Relaxed structures: InGa3O6

In InGa3O6, one Ga atom in 12 (site 2 of 3) was replaced by Si or Cd. All runs used one cell of 40 atoms, in which the atoms and the lattice relaxed.

InGa3O6 (R3), relaxed in LDA (VASP):
{"group": "R3", "cell": {"a": 5.09, "c": 13.557}, "sites": [["Ga", "3a", 0, 0, 0.1428], ["Ga", "3a", 0, 0, 0.3544], ["Ga", "3a", 0, 0, 0.648], ["In", "3a", 0, 0, 0.8637], ["O", "9b", 0.0066, 0.6917, 0.7462], ["O", "9b", 0.0285, 0.3943, 0.9175]]}

Si substituting for Ga (site 2 of 3) in InGa3O6 (R3), 1 in 12, relaxed in LDA (VASP):
{"group": "R3", "cell": {"a": 10.201, "c": 13.507}, "sites": [["Ga", "3a", 0, 0, 0.3518], ["Ga", "3a", 0, 0, 0.6409], ["Ga", "9b", 0.0016, 0.5022, 0.8578], ["Ga", "9b", 0.005, 0.5027, 0.6443], ["Ga", "9b", 0.0059, 0.5068, 0.3557], ["In", "3a", 0, 0, 0.1351], ["In", "9b", 0.0033, 0.4989, 0.1361], ["O", "9b", 0.0009, 0.1578, 0.2534], ["O", "9b", 0.0059, 0.6559, 0.2568], ["O", "9b", 0.0107, 0.1819, 0.5889], ["O", "9b", 0.0114, 0.8687, 0.7548], ["O", "9b", 0.012, 0.3126, 0.0791], ["O", "9b", 0.0129, 0.8148, 0.0838], ["O", "9b", 0.1558, 0.0068, 0.913], ["O", "9b", 0.1818, 0.1492, 0.417], ["Si", "3a", 0, 0, 0.8501]]}

Cd substituting for Ga (site 2 of 3) in InGa3O6 (R3), 1 in 12, spin-polarized, relaxed in LDA (VASP):
{"group": "R3", "cell": {"a": 10.247, "c": 13.721}, "sites": [["Cd", "3a", 0, 0, 0.863], ["Ga", "3a", 0, 0, 0.352], ["Ga", "3a", 0, 0, 0.6447], ["Ga", "9b", 0.0008, 0.4995, 0.8579], ["Ga", "9b", 0.165, 0.335, 0.6864], ["Ga", "9b", 0.1691, 0.8306, 0.981], ["In", "3a", 0, 0, 0.1382], ["In", "9b", 0.0027, 0.5027, 0.1378], ["O", "9b", 0.0001, 0.658, 0.2509], ["O", "9b", 0.0055, 0.1565, 0.2546], ["O", "9b", 0.0066, 0.1753, 0.5856], ["O", "9b", 0.012, 0.855, 0.7406], ["O", "9b", 0.0143, 0.3625, 0.7529], ["O", "9b", 0.015, 0.8195, 0.0803], ["O", "9b", 0.1504, 0.4693, 0.5911], ["O", "9b", 0.1808, 0.1499, 0.415]]}
